Relaxed structures: CoAl

Shear strain was applied to CoAl between [001] and [110]. The strain is the decrease of the right angle between them, in hundredths of a radian. Only the atoms relaxed in the strained cells.

CoAl (Pm-3m), +1.5% shear strain between [001] and [110], relaxed in r2SCAN (our DFT code):
{"group": "C2/m", "cell": {"a": 3.993, "b": 3.993, "c": 2.823, "beta": 90.86}, "sites": [["Al", "2d", 0, 0.5, 0.5], ["Co", "2a", 0, 0, 0]]}

CoAl (Pm-3m), +1.5% shear strain between [001] and [110], relaxed in PBEsol (Quantum ESPRESSO):
{"group": "C2/m", "cell": {"a": 3.991, "b": 3.991, "c": 2.822, "beta": 90.86}, "sites": [["Al", "2d", 0, 0.5, 0.5], ["Co", "2a", 0, 0, 0]]}

CoAl (Pm-3m), +1.5% shear strain between [001] and [110], relaxed in AM05 (VASP):
{"group": "C2/m", "cell": {"a": 3.991, "b": 3.991, "c": 2.822, "beta": 90.86}, "sites": [["Al", "2d", 0, 0.5, 0.5], ["Co", "2a", 0, 0, 0]]}

CoAl (Pm-3m), +1.5% shear strain between [001] and [110], relaxed in MS-B86bl (VASP):
{"group": "C2/m", "cell": {"a": 4.009, "b": 4.009, "c": 2.835, "beta": 90.86}, "sites": [["Al", "2d", 0, 0.5, 0.5], ["Co", "2a", 0, 0, 0]]}

CoAl (Pm-3m), +1.5% shear strain between [001] and [110], relaxed in r2SCAN+rVV10 (VASP):
{"group": "C2/m", "cell": {"a": 3.983, "b": 3.983, "c": 2.816, "beta": 90.86}, "sites": [["Al", "2d", 0, 0.5, 0.5], ["Co", "2a", 0, 0, 0]]}

CoAl (Pm-3m), +1.5% shear strain between [001] and [110], relaxed in HSEsol (our DFT code):
{"group": "C2/m", "cell": {"a": 3.946, "b": 3.945, "c": 2.79, "beta": 90.86}, "sites": [["Al", "2d", 0, 0.5, 0.5], ["Co", "2a", 0, 0, 0]]}

CoAl (Pm-3m), +1.5% shear strain between [001] and [110], relaxed in HSE06 (our DFT code):
{"group": "C2/m", "cell": {"a": 3.973, "b": 3.973, "c": 2.81, "beta": 90.86}, "sites": [["Al", "2d", 0, 0.5, 0.5], ["Co", "2a", 0, 0, 0]]}

CoAl (Pm-3m), +1.5% shear strain between [001] and [110], relaxed in LDA (CP2K):
{"group": "C2/m", "cell": {"a": 3.943, "b": 3.943, "c": 2.788, "beta": 90.86}, "sites": [["Al", "2d", 0, 0.5, 0.5], ["Co", "2a", 0, 0, 0]]}

CoAl (Pm-3m), +3% shear strain between [001] and [110], relaxed in r2SCAN (our DFT code):
{"group": "C2/m", "cell": {"a": 3.993, "b": 3.993, "c": 2.824, "beta": 91.72}, "sites": [["Al", "2d", 0, 0.5, 0.5], ["Co", "2a", 0, 0, 0]]}

CoAl (Pm-3m), +3% shear strain between [001] and [110], relaxed in PBEsol (Quantum ESPRESSO):
{"group": "C2/m", "cell": {"a": 3.991, "b": 3.991, "c": 2.822, "beta": 91.72}, "sites": [["Al", "2d", 0, 0.5, 0.5], ["Co", "2a", 0, 0, 0]]}

CoAl (Pm-3m), +3% shear strain between [001] and [110], relaxed in AM05 (VASP):
{"group": "C2/m", "cell": {"a": 3.991, "b": 3.991, "c": 2.822, "beta": 91.72}, "sites": [["Al", "2d", 0, 0.5, 0.5], ["Co", "2a", 0, 0, 0]]}

CoAl (Pm-3m), +3% shear strain between [001] and [110], relaxed in MS-B86bl (VASP):
{"group": "C2/m", "cell": {"a": 4.009, "b": 4.009, "c": 2.835, "beta": 91.72}, "sites": [["Al", "2d", 0, 0.5, 0.5], ["Co", "2a", 0, 0, 0]]}

CoAl (Pm-3m), +3% shear strain between [001] and [110], relaxed in r2SCAN+rVV10 (VASP):
{"group": "C2/m", "cell": {"a": 3.983, "b": 3.983, "c": 2.817, "beta": 91.72}, "sites": [["Al", "2d", 0, 0.5, 0.5], ["Co", "2a", 0, 0, 0]]}

CoAl (Pm-3m), +3% shear strain between [001] and [110], relaxed in HSEsol (our DFT code):
{"group": "C2/m", "cell": {"a": 3.946, "b": 3.945, "c": 2.79, "beta": 91.72}, "sites": [["Al", "2d", 0, 0.5, 0.5], ["Co", "2a", 0, 0, 0]]}

CoAl (Pm-3m), +3% shear strain between [001] and [110], relaxed in HSE06 (our DFT code):
{"group": "C2/m", "cell": {"a": 3.974, "b": 3.973, "c": 2.81, "beta": 91.72}, "sites": [["Al", "2d", 0, 0.5, 0.5], ["Co", "2a", 0, 0, 0]]}

CoAl (Pm-3m), +3% shear strain between [001] and [110], relaxed in LDA (CP2K):
{"group": "C2/m", "cell": {"a": 3.944, "b": 3.943, "c": 2.788, "beta": 91.72}, "sites": [["Al", "2d", 0, 0.5, 0.5], ["Co", "2a", 0, 0, 0]]}

CoAl (Pm-3m), +4.5% shear strain between [001] and [110], relaxed in r2SCAN (our DFT code):
{"group": "C2/m", "cell": {"a": 3.994, "b": 3.993, "c": 2.824, "beta": 92.58}, "sites": [["Al", "2d", 0, 0.5, 0.5], ["Co", "2a", 0, 0, 0]]}

CoAl (Pm-3m), +4.5% shear strain between [001] and [110], relaxed in PBEsol (Quantum ESPRESSO):
{"group": "C2/m", "cell": {"a": 3.992, "b": 3.991, "c": 2.823, "beta": 92.58}, "sites": [["Al", "2d", 0, 0.5, 0.5], ["Co", "2a", 0, 0, 0]]}

CoAl (Pm-3m), +4.5% shear strain between [001] and [110], relaxed in AM05 (VASP):
{"group": "C2/m", "cell": {"a": 3.992, "b": 3.991, "c": 2.823, "beta": 92.58}, "sites": [["Al", "2d", 0, 0.5, 0.5], ["Co", "2a", 0, 0, 0]]}

CoAl (Pm-3m), +4.5% shear strain between [001] and [110], relaxed in MS-B86bl (VASP):
{"group": "C2/m", "cell": {"a": 4.01, "b": 4.009, "c": 2.835, "beta": 92.58}, "sites": [["Al", "2d", 0, 0.5, 0.5], ["Co", "2a", 0, 0, 0]]}

CoAl (Pm-3m), +4.5% shear strain between [001] and [110], relaxed in r2SCAN+rVV10 (VASP):
{"group": "C2/m", "cell": {"a": 3.984, "b": 3.983, "c": 2.817, "beta": 92.58}, "sites": [["Al", "2d", 0, 0.5, 0.5], ["Co", "2a", 0, 0, 0]]}

CoAl (Pm-3m), +4.5% shear strain between [001] and [110], relaxed in HSEsol (our DFT code):
{"group": "C2/m", "cell": {"a": 3.946, "b": 3.945, "c": 2.791, "beta": 92.58}, "sites": [["Al", "2d", 0, 0.5, 0.5], ["Co", "2a", 0, 0, 0]]}

CoAl (Pm-3m), +4.5% shear strain between [001] and [110], relaxed in HSE06 (our DFT code):
{"group": "C2/m", "cell": {"a": 3.974, "b": 3.973, "c": 2.81, "beta": 92.58}, "sites": [["Al", "2d", 0, 0.5, 0.5], ["Co", "2a", 0, 0, 0]]}

CoAl (Pm-3m), +4.5% shear strain between [001] and [110], relaxed in LDA (CP2K):
{"group": "C2/m", "cell": {"a": 3.944, "b": 3.943, "c": 2.789, "beta": 92.58}, "sites": [["Al", "2d", 0, 0.5, 0.5], ["Co", "2a", 0, 0, 0]]}
